Relaxed structures: CaLaZnIn

In CaLaZnIn, every Ca atom was replaced by Mg, Sc or Sr. Each began in the structure of CaLaZnIn, and the atoms and the lattice relaxed within its symmetry.

CaLaZnIn (F-43m), relaxed in AM05 (VASP):
{"group": "F-43m", "cell": {"a": 7.559}, "sites": [["Ca", "4a", 0, 0, 0], ["In", "4d", 0.25, 0.25, 0.75], ["La", "4b", 0, 0, 0.5], ["Zn", "4c", 0.25, 0.25, 0.25]]}

CaLaZnIn (F-43m), relaxed in r2SCAN+SOC (our DFT code):
{"group": "F-43m", "cell": {"a": 7.644}, "sites": [["Ca", "4a", 0, 0, 0], ["In", "4d", 0.25, 0.25, 0.75], ["La", "4b", 0, 0, 0.5], ["Zn", "4c", 0.25, 0.25, 0.25]]}

CaLaZnIn (F-43m), relaxed in MS-PBEl (VASP):
{"group": "F-43m", "cell": {"a": 7.676}, "sites": [["Ca", "4a", 0, 0, 0], ["In", "4d", 0.25, 0.25, 0.75], ["La", "4b", 0, 0, 0.5], ["Zn", "4c", 0.25, 0.25, 0.25]]}

CaLaZnIn (F-43m), relaxed in sX-LDA (VASP):
{"group": "F-43m", "cell": {"a": 7.621}, "sites": [["Ca", "4a", 0, 0, 0], ["In", "4d", 0.25, 0.25, 0.75], ["La", "4b", 0, 0, 0.5], ["Zn", "4c", 0.25, 0.25, 0.25]]}

CaLaZnIn (F-43m), relaxed in HSE06 (VASP):
{"group": "F-43m", "cell": {"a": 7.667}, "sites": [["Ca", "4a", 0, 0, 0], ["In", "4d", 0.25, 0.25, 0.75], ["La", "4b", 0, 0, 0.5], ["Zn", "4c", 0.25, 0.25, 0.25]]}

MgLaZnIn (F-43m), relaxed in r2SCAN+SOC (our DFT code):
{"group": "F-43m", "cell": {"a": 7.319}, "sites": [["In", "4d", 0.25, 0.25, 0.75], ["La", "4b", 0, 0, 0.5], ["Mg", "4a", 0, 0, 0], ["Zn", "4c", 0.25, 0.25, 0.25]]}

MgLaZnIn (F-43m), relaxed in MS-PBEl (VASP):
{"group": "F-43m", "cell": {"a": 7.328}, "sites": [["In", "4d", 0.25, 0.25, 0.75], ["La", "4b", 0, 0, 0.5], ["Mg", "4a", 0, 0, 0], ["Zn", "4c", 0.25, 0.25, 0.25]]}

MgLaZnIn (F-43m), relaxed in HSE06 (VASP):
{"group": "F-43m", "cell": {"a": 7.322}, "sites": [["In", "4d", 0.25, 0.25, 0.75], ["La", "4b", 0, 0, 0.5], ["Mg", "4a", 0, 0, 0], ["Zn", "4c", 0.25, 0.25, 0.25]]}

ScLaZnIn (F-43m), relaxed in PBEsol (our DFT code):
{"group": "F-43m", "cell": {"a": 7.273}, "sites": [["In", "4d", 0.25, 0.25, 0.75], ["La", "4b", 0, 0, 0.5], ["Sc", "4a", 0, 0, 0], ["Zn", "4c", 0.25, 0.25, 0.25]]}

ScLaZnIn (F-43m), relaxed in AM05 (VASP):
{"group": "F-43m", "cell": {"a": 7.282}, "sites": [["In", "4d", 0.25, 0.25, 0.75], ["La", "4b", 0, 0, 0.5], ["Sc", "4a", 0, 0, 0], ["Zn", "4c", 0.25, 0.25, 0.25]]}

ScLaZnIn (F-43m), relaxed in r2SCAN+SOC (our DFT code):
{"group": "F-43m", "cell": {"a": 7.364}, "sites": [["In", "4d", 0.25, 0.25, 0.75], ["La", "4b", 0, 0, 0.5], ["Sc", "4a", 0, 0, 0], ["Zn", "4c", 0.25, 0.25, 0.25]]}

ScLaZnIn (F-43m), relaxed in MS-PBEl (VASP):
{"group": "F-43m", "cell": {"a": 7.377}, "sites": [["In", "4d", 0.25, 0.25, 0.75], ["La", "4b", 0, 0, 0.5], ["Sc", "4a", 0, 0, 0], ["Zn", "4c", 0.25, 0.25, 0.25]]}

ScLaZnIn (F-43m), relaxed in HSE06 (VASP):
{"group": "F-43m", "cell": {"a": 7.371}, "sites": [["In", "4d", 0.25, 0.25, 0.75], ["La", "4b", 0, 0, 0.5], ["Sc", "4a", 0, 0, 0], ["Zn", "4c", 0.25, 0.25, 0.25]]}

SrLaZnIn (F-43m), relaxed in PBEsol (our DFT code):
{"group": "F-43m", "cell": {"a": 7.736}, "sites": [["In", "4d", 0.25, 0.25, 0.75], ["La", "4b", 0, 0, 0.5], ["Sr", "4a", 0, 0, 0], ["Zn", "4c", 0.25, 0.25, 0.25]]}

SrLaZnIn (F-43m), relaxed in AM05 (VASP):
{"group": "F-43m", "cell": {"a": 7.762}, "sites": [["In", "4d", 0.25, 0.25, 0.75], ["La", "4b", 0, 0, 0.5], ["Sr", "4a", 0, 0, 0], ["Zn", "4c", 0.25, 0.25, 0.25]]}

SrLaZnIn (F-43m), relaxed in r2SCAN+SOC (our DFT code):
{"group": "F-43m", "cell": {"a": 7.852}, "sites": [["In", "4d", 0.25, 0.25, 0.75], ["La", "4b", 0, 0, 0.5], ["Sr", "4a", 0, 0, 0], ["Zn", "4c", 0.25, 0.25, 0.25]]}

SrLaZnIn (F-43m), relaxed in MS-PBEl (VASP):
{"group": "F-43m", "cell": {"a": 7.865}, "sites": [["In", "4d", 0.25, 0.25, 0.75], ["La", "4b", 0, 0, 0.5], ["Sr", "4a", 0, 0, 0], ["Zn", "4c", 0.25, 0.25, 0.25]]}

SrLaZnIn (F-43m), relaxed in sX-LDA (VASP):
{"group": "F-43m", "cell": {"a": 7.813}, "sites": [["In", "4d", 0.25, 0.25, 0.75], ["La", "4b", 0, 0, 0.5], ["Sr", "4a", 0, 0, 0], ["Zn", "4c", 0.25, 0.25, 0.25]]}

SrLaZnIn (F-43m), relaxed in HSE06 (VASP):
{"group": "F-43m", "cell": {"a": 7.86}, "sites": [["In", "4d", 0.25, 0.25, 0.75], ["La", "4b", 0, 0, 0.5], ["Sr", "4a", 0, 0, 0], ["Zn", "4c", 0.25, 0.25, 0.25]]}

SrLaZnIn (F-43m), held on the lattice of CaLaZnIn, relaxed in r2SCAN (our DFT code):
{"group": "F-43m", "cell": {"a": 7.647}, "sites": [["In", "4d", 0.25, 0.25, 0.75], ["La", "4b", 0, 0, 0.5], ["Sr", "4a", 0, 0, 0], ["Zn", "4c", 0.25, 0.25, 0.25]]}

SrLaZnIn (F-43m), held on the lattice of CaLaZnIn, relaxed in PBEsol (our DFT code):
{"group": "F-43m", "cell": {"a": 7.542}, "sites": [["In", "4d", 0.25, 0.25, 0.75], ["La", "4b", 0, 0, 0.5], ["Sr", "4a", 0, 0, 0], ["Zn", "4c", 0.25, 0.25, 0.25]]}

SrLaZnIn (F-43m), held on the lattice of CaLaZnIn, relaxed in AM05 (VASP):
{"group": "F-43m", "cell": {"a": 7.559}, "sites": [["In", "4d", 0.25, 0.25, 0.75], ["La", "4b", 0, 0, 0.5], ["Sr", "4a", 0, 0, 0], ["Zn", "4c", 0.25, 0.25, 0.25]]}

SrLaZnIn (F-43m), held on the lattice of CaLaZnIn, relaxed in r2SCAN+SOC (our DFT code):
{"group": "F-43m", "cell": {"a": 7.644}, "sites": [["In", "4d", 0.25, 0.25, 0.75], ["La", "4b", 0, 0, 0.5], ["Sr", "4a", 0, 0, 0], ["Zn", "4c", 0.25, 0.25, 0.25]]}

SrLaZnIn (F-43m), held on the lattice of CaLaZnIn, relaxed in MS-PBEl (VASP):
{"group": "F-43m", "cell": {"a": 7.676}, "sites": [["In", "4d", 0.25, 0.25, 0.75], ["La", "4b", 0, 0, 0.5], ["Sr", "4a", 0, 0, 0], ["Zn", "4c", 0.25, 0.25, 0.25]]}

SrLaZnIn (F-43m), held on the lattice of CaLaZnIn, relaxed in HSE06 (VASP):
{"group": "F-43m", "cell": {"a": 7.667}, "sites": [["In", "4d", 0.25, 0.25, 0.75], ["La", "4b", 0, 0, 0.5], ["Sr", "4a", 0, 0, 0], ["Zn", "4c", 0.25, 0.25, 0.25]]}
